Relaxed structures: BeCd4Te5

In BeCd4Te5, one Te atom in 15 (next to 1 Be) was replaced by S, Se or Sb. All runs used one cell of 30 atoms, in which the atoms and the lattice relaxed.

BeCd4Te5 (Cm), relaxed in r2SCAN:
{"group": "Cm", "cell": {"a": 7.811, "b": 22.585, "c": 4.478, "beta": 124.96}, "sites": [["Be", "2a", 0.4892, 0, 0.9892], ["Cd", "4b", 0.0031, 0.3056, 0.0032], ["Cd", "4b", 0.4956, 0.4081, 0.9956], ["Te", "2a", 0.1932, 0.5, 0.6932], ["Te", "4b", 0.2668, 0.0883, 0.7668], ["Te", "4b", 0.2683, 0.3006, 0.7682]]}

BeCd4Te5 (Cm), relaxed in PBEsol:
{"group": "Cm", "cell": {"a": 7.73, "b": 22.336, "c": 4.431, "beta": 124.96}, "sites": [["Be", "2a", 0.0084, 0.5, 0.0084], ["Cd", "4b", 0.0042, 0.0919, 0.0042], ["Cd", "4b", 0.4975, 0.1943, 0.9974], ["Te", "2a", 0.3079, 0, 0.3079], ["Te", "4b", 0.232, 0.1993, 0.232], ["Te", "4b", 0.2333, 0.4119, 0.2333]]}

S substituting for Te (next to 1 Be) in BeCd4Te5 (Cm), 1 in 15, relaxed in r2SCAN:
30
Lattice="4.4516 0.0099 6.3485 8.8985 -0.0112 -6.3453 -2.2268 11.1964 -3.156" pbc="T T T"
Te 6.664 11.137 -7.556
Cd 8.908 2.079 -6.274
Cd 8.861 7.063 -6.281
Be 4.455 11.182 -6.287
Be 8.903 10.972 -6.1
Te 8.906 4.552 -4.883
Te 4.487 9.21 -4.851
S 8.892 9.268 -4.885
Te 4.434 4.475 -4.845
Cd 6.833 9.185 -3.271
Cd 10.949 9.17 -3.261
Cd 6.69 4.344 -3.178
Cd 2.2 4.353 -3.146
Cd 2.242 9.118 -3.135
Te 6.705 6.783 -1.758
Te 2.227 1.944 -1.686
Te 11.127 1.899 -1.669
Te 6.664 1.96 -1.681
Te 11.138 6.78 -1.719
Te 2.185 6.741 -1.636
Te 2.206 11.14 -1.162
Te 6.695 11.164 -1.233
Cd 8.895 2.079 0.047
Cd 8.905 6.843 -0.027
Cd 4.484 6.857 -0.042
Cd 4.437 2.022 0.067
Be 4.444 11.16 0.071
Te 4.454 4.465 1.471
Te 4.419 9.207 1.516
Cd 2.228 4.333 3.183

S substituting for Te (next to 1 Be) in BeCd4Te5 (Cm), 1 in 15, relaxed in PBEsol:
30
Lattice="4.4047 0.0089 6.2828 8.805 -0.0099 -6.2797 -2.2032 11.0743 -3.1252" pbc="T T T"
Te 6.599 11.016 -7.472
Cd 8.816 2.055 -6.212
Cd 8.767 6.991 -6.208
Be 4.407 11.061 -6.234
Be 8.802 10.855 -6.06
Te 4.388 4.427 -4.791
Te 8.814 4.502 -4.833
Te 4.439 9.114 -4.802
S 8.799 9.167 -4.83
Cd 6.763 9.083 -3.241
Cd 10.834 9.071 -3.231
Cd 2.175 4.305 -3.11
Cd 6.621 4.292 -3.142
Cd 2.217 9.021 -3.104
Te 2.204 1.918 -1.672
Te 6.594 1.933 -1.66
Te 11.011 1.877 -1.654
Te 6.635 6.708 -1.74
Te 11.024 6.708 -1.702
Te 2.159 6.669 -1.617
Te 6.626 11.041 -1.217
Te 2.179 11.019 -1.143
Cd 8.803 2.057 0.046
Cd 4.437 6.785 -0.042
Cd 8.813 6.77 -0.026
Cd 4.389 1.998 0.066
Be 4.403 11.039 0.05
Te 4.406 4.417 1.455
Te 4.373 9.111 1.498
Cd 2.205 4.285 3.153

Se substituting for Te (next to 1 Be) in BeCd4Te5 (Cm), 1 in 15, relaxed in r2SCAN:
30
Lattice="4.4607 0.0064 6.3696 8.9184 -0.0068 -6.3675 -2.2307 11.2333 -3.1733" pbc="T T T"
Te 6.684 11.197 -7.587
Cd 8.926 2.079 -6.311
Cd 8.894 7.001 -6.335
Be 4.464 11.225 -6.304
Be 8.919 11.1 -6.196
Te 4.45 4.485 -4.873
Te 8.924 4.534 -4.896
Te 4.483 9.244 -4.873
Se 8.914 9.282 -4.894
Cd 2.215 4.368 -3.174
Cd 6.699 4.361 -3.194
Cd 2.24 9.156 -3.15
Cd 6.788 9.197 -3.233
Cd 11.041 9.188 -3.228
Te 11.152 1.935 -1.683
Te 2.231 1.962 -1.695
Te 6.683 1.973 -1.69
Te 2.205 6.76 -1.668
Te 6.709 6.785 -1.743
Te 11.155 6.785 -1.719
Te 2.218 11.197 -1.191
Te 6.704 11.215 -1.234
Cd 8.917 2.078 0.04
Cd 4.482 6.873 -0.035
Cd 8.922 6.866 -0.023
Cd 4.452 2.043 0.053
Be 4.456 11.211 0.07
Te 4.462 4.48 1.476
Te 4.441 9.242 1.506
Cd 2.233 4.355 3.184

Se substituting for Te (next to 1 Be) in BeCd4Te5 (Cm), 1 in 15, relaxed in PBEsol:
30
Lattice="4.4148 0.0057 6.3048 8.826 -0.0059 -6.3023 -2.2076 11.1111 -3.1422" pbc="T T T"
Te 6.617 11.076 -7.503
Cd 8.802 6.926 -6.265
Be 4.416 11.104 -6.253
Cd 8.835 2.055 -6.249
Be 8.822 10.982 -6.153
Te 4.404 4.436 -4.82
Te 8.832 4.483 -4.845
Te 4.436 9.148 -4.825
Se 8.822 9.182 -4.841
Cd 6.63 4.31 -3.158
Cd 6.716 9.096 -3.201
Cd 10.929 9.089 -3.196
Cd 2.191 4.319 -3.139
Cd 2.216 9.058 -3.12
Te 2.209 1.937 -1.679
Te 6.614 1.946 -1.671
Te 11.037 1.912 -1.667
Te 6.64 6.711 -1.724
Te 11.042 6.711 -1.7
Te 2.181 6.688 -1.65
Te 2.193 11.076 -1.172
Te 6.634 11.092 -1.216
Cd 8.826 2.055 0.039
Cd 4.435 6.8 -0.032
Cd 8.831 6.792 -0.02
Cd 4.405 2.019 0.052
Be 4.413 11.09 0.052
Te 4.416 4.431 1.461
Te 4.396 9.146 1.489
Cd 2.21 4.306 3.155

Sb substituting for Te (next to 1 Be) in BeCd4Te5 (Cm), 1 in 15, relaxed in r2SCAN:
30
Lattice="4.462 0.0104 6.4113 8.906 -0.0137 -6.3988 -2.2338 11.296 -3.1854" pbc="T T T"
Te 6.665 11.273 -7.62
Cd 8.884 2.051 -6.365
Cd 8.906 6.988 -6.326
Be 4.443 11.278 -6.305
Te 4.463 4.487 -4.908
Te 8.904 4.493 -4.942
Te 4.468 9.281 -4.875
Sb 8.912 9.341 -4.927
Cd 2.223 4.371 -3.218
Cd 6.699 4.39 -3.203
Cd 6.772 9.209 -3.17
Cd 11.033 9.206 -3.158
Be 11.132 0.03 -3.132
Cd 2.221 9.19 -3.143
Te 2.22 1.976 -1.702
Te 6.697 1.983 -1.699
Te 11.133 2.021 -1.715
Te 2.208 6.76 -1.705
Te 6.683 6.785 -1.694
Te 11.165 6.786 -1.694
Te 2.232 11.291 -1.23
Te 6.678 11.275 -1.202
Cd 4.462 2.079 0.026
Cd 4.437 6.917 -0.002
Cd 8.926 6.904 0
Cd 8.922 2.061 0.057
Be 4.443 11.287 0.098
Te 4.456 4.502 1.485
Te 4.44 9.297 1.527
Cd 2.209 4.434 3.183

Sb substituting for Te (next to 1 Be) in BeCd4Te5 (Cm), 1 in 15, relaxed in PBEsol:
30
Lattice="4.4166 0.0117 6.3485 8.8089 -0.0131 -6.3315 -2.2094 11.166 -3.1528" pbc="T T T"
Te 6.597 11.143 -7.532
Cd 8.787 2.025 -6.298
Cd 8.809 6.91 -6.254
Be 4.394 11.148 -6.252
Te 4.416 4.436 -4.858
Te 8.81 4.442 -4.889
Sb 8.819 9.246 -4.87
Te 4.42 9.177 -4.822
Cd 2.199 4.319 -3.182
Cd 6.627 4.339 -3.165
Cd 10.995 4.369 -3.173
Be 11.013 0.037 -3.121
Cd 2.196 9.083 -3.112
Cd 6.696 9.105 -3.136
Cd 10.921 9.105 -3.121
Te 2.196 1.95 -1.683
Te 6.628 1.958 -1.68
Te 11.015 1.994 -1.693
Te 2.183 6.681 -1.683
Te 6.611 6.71 -1.674
Te 11.052 6.711 -1.668
Te 6.606 11.144 -1.179
Te 2.206 11.16 -1.21
Cd 4.415 2.054 0.026
Cd 4.39 6.839 0.004
Cd 8.831 6.829 0.004
Cd 8.826 2.036 0.059
Be 4.396 11.159 0.086
Te 4.409 4.449 1.474
Te 4.394 9.193 1.516
